Relaxed structures: CaLaCuSSe2

In CaLaCuSSe2, every Cu atom was replaced by Li, Ag or Au. Each began in the structure of CaLaCuSSe2, and the atoms and the lattice relaxed within its symmetry.

CaLaCuSSe2 (Cmcm), relaxed in GAM (VASP):
{"group": "Cmcm", "cell": {"a": 4.139, "b": 13.296, "c": 11.095}, "sites": [["Ca", "4c", 0, 0.259, 0.75], ["Cu", "4c", 0, 0.48, 0.25], ["La", "4a", 0, 0, 0], ["S", "4c", 0, 0.0835, 0.25], ["Se", "8f", 0, 0.3524, 0.0834]]}

CaLaCuSSe2 (Cmcm), relaxed in WC (SIESTA):
{"group": "Cmcm", "cell": {"a": 4.03, "b": 12.671, "c": 10.8}, "sites": [["Ca", "4c", 0, 0.2592, 0.75], ["Cu", "4c", 0, 0.4765, 0.25], ["La", "4a", 0, 0, 0], ["S", "4c", 0, 0.0789, 0.25], ["Se", "8f", 0, 0.3445, 0.0819]]}

CaLaLiSSe2 (Cmcm), unstable to distortion according to a learned potential, relaxed in GAM (VASP):
{"group": "Cmcm", "cell": {"a": 4.182, "b": 13.266, "c": 11.248}, "sites": [["Ca", "4c", 0, 0.256, 0.75], ["La", "4a", 0, 0, 0], ["Li", "4c", 0, 0.4851, 0.25], ["S", "4c", 0, 0.0872, 0.25], ["Se", "8f", 0, 0.3561, 0.0831]]}

CaLaLiSSe2 (Cmcm), unstable to distortion according to a learned potential, relaxed in r2SCAN (VASP):
{"group": "Cmcm", "cell": {"a": 4.145, "b": 13.012, "c": 11.04}, "sites": [["Ca", "4c", 0, 0.2541, 0.75], ["La", "4a", 0, 0, 0], ["Li", "4c", 0, 0.4818, 0.25], ["S", "4c", 0, 0.0847, 0.25], ["Se", "8f", 0, 0.3536, 0.0824]]}

CaLaLiSSe2 (Cmcm), unstable to distortion according to a learned potential, relaxed in WC (SIESTA):
{"group": "Cmcm", "cell": {"a": 4.133, "b": 12.747, "c": 10.878}, "sites": [["Ca", "4c", 0, 0.2557, 0.75], ["La", "4a", 0, 0, 0], ["Li", "4c", 0, 0.4799, 0.25], ["S", "4c", 0, 0.0848, 0.25], ["Se", "8f", 0, 0.3489, 0.0794]]}

CaLaAgSSe2 (Cmcm), relaxed in GAM (VASP):
{"group": "Cmcm", "cell": {"a": 4.25, "b": 13.693, "c": 11.132}, "sites": [["Ag", "4c", 0, 0.4839, 0.25], ["Ca", "4c", 0, 0.2575, 0.75], ["La", "4a", 0, 0, 0], ["S", "4c", 0, 0.0983, 0.25], ["Se", "8f", 0, 0.3527, 0.0718]]}

CaLaAgSSe2 (Cmcm), relaxed in r2SCAN (VASP):
{"group": "Cmcm", "cell": {"a": 4.166, "b": 13.383, "c": 10.895}, "sites": [["Ag", "4c", 0, 0.4821, 0.25], ["Ca", "4c", 0, 0.2534, 0.75], ["La", "4a", 0, 0, 0], ["S", "4c", 0, 0.0946, 0.25], ["Se", "8f", 0, 0.3499, 0.0727]]}

CaLaAgSSe2 (Cmcm), relaxed in WC (SIESTA):
{"group": "Cmcm", "cell": {"a": 4.138, "b": 13.092, "c": 10.694}, "sites": [["Ag", "4c", 0, 0.4805, 0.25], ["Ca", "4c", 0, 0.2543, 0.75], ["La", "4a", 0, 0, 0], ["S", "4c", 0, 0.0947, 0.25], ["Se", "8f", 0, 0.3448, 0.07]]}

CaLaAuSSe2 (Cmcm), relaxed in GAM (VASP):
{"group": "Cmcm", "cell": {"a": 4.221, "b": 13.716, "c": 11.013}, "sites": [["Au", "4c", 0, 0.4764, 0.25], ["Ca", "4c", 0, 0.2589, 0.75], ["La", "4a", 0, 0, 0], ["S", "4c", 0, 0.0963, 0.25], ["Se", "8f", 0, 0.3491, 0.071]]}

CaLaAuSSe2 (Cmcm), relaxed in WC (SIESTA):
{"group": "Cmcm", "cell": {"a": 4.104, "b": 13.13, "c": 10.645}, "sites": [["Au", "4c", 0, 0.4773, 0.25], ["Ca", "4c", 0, 0.2528, 0.75], ["La", "4a", 0, 0, 0], ["S", "4c", 0, 0.0949, 0.25], ["Se", "8f", 0, 0.3417, 0.0689]]}
